Computed properties of TaPt6Al (P4/mmm)

TaPt6Al was derived from TaPd6Al (P4/mmm) by replacing Pd by Pt.

Method
The geometry is from PBEsol (our DFT code, 420 eV cutoff) under symmetry constraints. Values from the hybrid HSE06 (our DFT code), the machine-learned potential MACE-MPA-0 and r2SCAN-L (VASP) follow a separate relaxation.

Computing times, on virtual CPUs of a shared AMD EPYC server
Method | k-points | One run
PBEsol (our DFT code) | 10×10×5 | 43 s on 1 CPU
r2SCAN-L (VASP) | 10×10×5 | not given
r2SCAN+SOC (our DFT code) | 10×10×5 | 79 s on 2 CPUs
HSE06 (our DFT code) | 8×8×4 | 74 s on 6 CPUs
MACE-MPA-0 | n/a | under 1 s on 1 CPU
One run is the wall time to compute the 8-atom cell from scratch, at fixed geometry with those k-points, plus any analysis of its bands, orbitals and charges, which differs between methods.

HSE06 tends to make a metal's bands too wide and its moments too large, so a GGA is often nearer to measurement. r2SCAN-L is an orbital-free form of r2SCAN, which takes the density's Laplacian in place of the kinetic energy density. The density of states is a broadened average over interpolated bands, and can be 20% or more from the value at the Fermi level itself.

Structure
The crystal is tetragonal (P4/mmm). Its primitive cell in POSCAR format:
TaPt6Al
1.0
3.9235 0 0
0 3.9235 0
0 0 7.8066
Al Pt Ta
1 6 1
Direct
0 0 0.5
0.5 0.5 0
0.5 0.5 0.5
0 0.5 0.2481
0 0.5 0.7519
0.5 0 0.2481
0.5 0 0.7519
0 0 0

Stability
At 0 K, PBEsol finds no imaginary vibration in a supercell of 144 atoms.

Properties
Property | PBEsol | HSE06 | MACE-MPA-0 | r2SCAN-L
Formation energy (eV/atom) | −0.744 | −0.891 | −0.729 | −0.686
Volume per atom (Å³) | 15.02 | 15.11 | 15.44 | 15.53
Bulk modulus (GPa) | 268 | n/a | 256 | n/a
Density of states at E_F (states/eV per atom) | 0.21 | 0.12 | n/a | 0.19
Shear modulus (GPa) | 112 | n/a | 94 | n/a
Debye temperature from elasticity (K) | 327 | n/a | 302 | n/a
Highest phonon at Γ (cm⁻¹) | 242 | n/a | 227 | n/a

It has no band gap in PBEsol, and the states at the Fermi level are mainly Pt d. It has none in HSE06 either. The force field EAM disagrees on the shear modulus, giving 43 GPa.